Relaxed structures: PbBrI

Hydrostatic pressure was applied to PbBrI. The atoms and the lattice relaxed at each pressure.

PbBrI (R-3m), relaxed in LDA (our DFT code):
{"group": "R-3m", "cell": {"a": 4.406, "c": 38.399}, "sites": [["Br", "6c", 0, 0, 0.2916], ["I", "6c", 0, 0, 0.1172], ["Pb", "3a", 0, 0, 0], ["Pb", "3b", 0, 0, 0.5]]}

PbBrI (R-3m), at 1 GPa, relaxed in HSE06+D3 (VASP):
{"group": "R-3m", "cell": {"a": 4.478, "c": 39.032}, "sites": [["Br", "6c", 0, 0, 0.2924], ["I", "6c", 0, 0, 0.1182], ["Pb", "3a", 0, 0, 0], ["Pb", "3b", 0, 0, 0.5]]}

PbBrI (R-3m), at 1 GPa, relaxed in rVV10 (Quantum ESPRESSO):
{"group": "R-3m", "cell": {"a": 4.47, "c": 38.642}, "sites": [["Br", "6c", 0, 0, 0.2904], ["I", "6c", 0, 0, 0.1159], ["Pb", "3a", 0, 0, 0], ["Pb", "3b", 0, 0, 0.5]]}

PbBrI (R-3m), at 1 GPa, relaxed in r2SCAN+D3(BJ) (our DFT code):
{"group": "R-3m", "cell": {"a": 4.451, "c": 38.824}, "sites": [["Br", "6c", 0, 0, 0.2918], ["I", "6c", 0, 0, 0.1172], ["Pb", "3a", 0, 0, 0], ["Pb", "3b", 0, 0, 0.5]]}

PbBrI (R-3m), at 1 GPa, relaxed in LDA (our DFT code):
{"group": "R-3m", "cell": {"a": 4.348, "c": 37.658}, "sites": [["Br", "6c", 0, 0, 0.2904], ["I", "6c", 0, 0, 0.1159], ["Pb", "3a", 0, 0, 0], ["Pb", "3b", 0, 0, 0.5]]}

PbBrI (R-3m), at 2 GPa, relaxed in HSE06+D3 (VASP):
{"group": "R-3m", "cell": {"a": 4.422, "c": 38.177}, "sites": [["Br", "6c", 0, 0, 0.2912], ["I", "6c", 0, 0, 0.1169], ["Pb", "3a", 0, 0, 0], ["Pb", "3b", 0, 0, 0.5]]}

PbBrI (R-3m), at 2 GPa, relaxed in rVV10 (Quantum ESPRESSO):
{"group": "R-3m", "cell": {"a": 4.411, "c": 38.29}, "sites": [["Br", "6c", 0, 0, 0.2896], ["I", "6c", 0, 0, 0.1152], ["Pb", "3a", 0, 0, 0], ["Pb", "3b", 0, 0, 0.5]]}

PbBrI (R-3m), at 2 GPa, relaxed in r2SCAN+D3(BJ) (our DFT code):
{"group": "R-3m", "cell": {"a": 4.395, "c": 38.269}, "sites": [["Br", "6c", 0, 0, 0.2908], ["I", "6c", 0, 0, 0.1163], ["Pb", "3a", 0, 0, 0], ["Pb", "3b", 0, 0, 0.5]]}

PbBrI (R-3m), at 2 GPa, relaxed in LDA (our DFT code):
{"group": "R-3m", "cell": {"a": 4.293, "c": 37.316}, "sites": [["Br", "6c", 0, 0, 0.2895], ["I", "6c", 0, 0, 0.1151], ["Pb", "3a", 0, 0, 0], ["Pb", "3b", 0, 0, 0.5]]}

PbBrI (R-3m), at 3 GPa, relaxed in HSE06+D3 (VASP):
{"group": "R-3m", "cell": {"a": 4.368, "c": 37.709}, "sites": [["Br", "6c", 0, 0, 0.2903], ["I", "6c", 0, 0, 0.116], ["Pb", "3a", 0, 0, 0], ["Pb", "3b", 0, 0, 0.5]]}

PbBrI (R-3m), at 3 GPa, relaxed in rVV10 (Quantum ESPRESSO):
{"group": "R-3m", "cell": {"a": 4.355, "c": 38.1}, "sites": [["Br", "6c", 0, 0, 0.2889], ["I", "6c", 0, 0, 0.1146], ["Pb", "3a", 0, 0, 0], ["Pb", "3b", 0, 0, 0.5]]}

PbBrI (R-3m), at 3 GPa, relaxed in r2SCAN+D3(BJ) (our DFT code):
{"group": "R-3m", "cell": {"a": 4.342, "c": 37.958}, "sites": [["Br", "6c", 0, 0, 0.2901], ["I", "6c", 0, 0, 0.1156], ["Pb", "3a", 0, 0, 0], ["Pb", "3b", 0, 0, 0.5]]}

PbBrI (R-3m), at 3 GPa, relaxed in LDA (our DFT code):
{"group": "R-3m", "cell": {"a": 4.24, "c": 37.154}, "sites": [["Br", "6c", 0, 0, 0.2889], ["I", "6c", 0, 0, 0.1145], ["Pb", "3a", 0, 0, 0], ["Pb", "3b", 0, 0, 0.5]]}
